Relaxed structures: CoAl

A uniaxial stress strained CoAl along [001]. Positive strain is tensile. The atoms and the rest of the lattice relaxed, so that the only stress is the imposed one.

CoAl (Pm-3m), +0.75% uniaxial strain along [001], relaxed in PBEsol (VASP):
{"group": "P4/mmm", "cell": {"a": 2.816, "c": 2.844}, "sites": [["Al", "1a", 0, 0, 0], ["Co", "1d", 0.5, 0.5, 0.5]]}

CoAl (Pm-3m), +1.5% uniaxial strain along [001], relaxed in PBEsol (VASP):
{"group": "P4/mmm", "cell": {"a": 2.81, "c": 2.865}, "sites": [["Al", "1a", 0, 0, 0], ["Co", "1d", 0.5, 0.5, 0.5]]}

CoAl (Pm-3m), +2.25% uniaxial strain along [001], relaxed in PBEsol (VASP):
{"group": "P4/mmm", "cell": {"a": 2.803, "c": 2.886}, "sites": [["Al", "1a", 0, 0, 0], ["Co", "1d", 0.5, 0.5, 0.5]]}

CoAl (Pm-3m), +2.25% uniaxial strain along [001], other dimensions held, relaxed in PBEsol (VASP):
{"group": "P4/mmm", "cell": {"a": 2.823, "c": 2.886}, "sites": [["Al", "1a", 0, 0, 0], ["Co", "1d", 0.5, 0.5, 0.5]]}
